Computed properties of Co5Pt3Pd2 (P2/m)

The starting structure is that of CoPt (P4/mmm), with 2/5 of the Pt replaced by Pd in one ordered arrangement.

The geometry is from PBEsol (VASP, 450 eV cutoff) under symmetry constraints. Single-point runs followed with rSCAN (VASP).

Computing times, on virtual CPUs of a shared server
Method | k-points | One run
PBEsol (VASP) | 5×11×4 | 3.7 min on 8 CPUs
rSCAN (VASP) | 5×11×4 | 8.1 min on 16 CPUs
One run is the wall time to compute the 10-atom cell from scratch, at fixed geometry with those k-points, plus any analysis of its bands, orbitals and charges, which differs between methods.

The density of states is a broadened average over interpolated bands, and can be 20% or more from the value at the Fermi level itself. The spins were started parallel.

The crystal is monoclinic, P2/m (No. 10), with a = 6.435 Å, b = 2.641 Å, c = 7.797 Å, β = 104.9°. Its sites are Co 1a (0, 0, 0), 2m (0.399, 0, 0.200), 2m (0.199, 0, 0.599); Pd 2n (0.698, 1/2, 0.100); Pt 2n (0.098, 1/2, 0.298), 1h (1/2, 1/2, 1/2).

Method | Spin moment per atom (μB) | Volume per atom (Å³) | Density of states within 0.4 eV of E_F (states/eV per atom)
PBEsol | 1.09 | 12.80 | 1.21
rSCAN | 1.20 | n/a | 0.88

It has no band gap in PBEsol, and the states at the Fermi level are mainly Co d.